Relaxed structures: La2W2O9

In La2W2O9, every La atom was replaced by Y or Nd. Each began in the structure of La2W2O9, and the atoms and the lattice relaxed within its symmetry.

Y2W2O9 (P-1), relaxed in PBEsol:
{"group": "P-1", "cell": {"a": 6.624, "b": 6.969, "c": 7.293, "alpha": 71.17, "beta": 84.32, "gamma": 82.74}, "sites": [["O", "2i", 0.0062, 0.7573, 0.9049], ["O", "2i", 0.1326, 0.643, 0.3767], ["O", "2i", 0.175, 0.4922, 0.7471], ["O", "2i", 0.1835, 0.9112, 0.5445], ["O", "2i", 0.2367, 0.0553, 0.8527], ["O", "2i", 0.3171, 0.4324, 0.0903], ["O", "2i", 0.3506, 0.0706, 0.2204], ["O", "2i", 0.4578, 0.3043, 0.4669], ["O", "2i", 0.463, 0.7415, 0.1402], ["W", "2i", 0.2283, 0.2643, 0.9462], ["W", "2i", 0.341, 0.7925, 0.3674], ["Y", "2i", 0.1137, 0.287, 0.3771], ["Y", "2i", 0.3523, 0.7368, 0.8427]]}

Y2W2O9 (P-1), held on the lattice of La2W2O9, relaxed in PBEsol:
{"group": "P-1", "cell": {"a": 6.986, "b": 7.243, "c": 7.306, "alpha": 70.69, "beta": 84.67, "gamma": 83.19}, "sites": [["O", "2i", 0.0045, 0.2565, 0.0891], ["O", "2i", 0.1457, 0.6326, 0.3695], ["O", "2i", 0.172, 0.8715, 0.5581], ["O", "2i", 0.181, 0.472, 0.7516], ["O", "2i", 0.2401, 0.0456, 0.8701], ["O", "2i", 0.3259, 0.4228, 0.0909], ["O", "2i", 0.3426, 0.0632, 0.229], ["O", "2i", 0.4669, 0.7456, 0.1403], ["O", "2i", 0.4748, 0.2948, 0.4686], ["W", "2i", 0.2379, 0.2531, 0.9534], ["W", "2i", 0.3346, 0.7929, 0.3681], ["Y", "2i", 0.0934, 0.3242, 0.3578], ["Y", "2i", 0.3465, 0.7305, 0.8506]]}
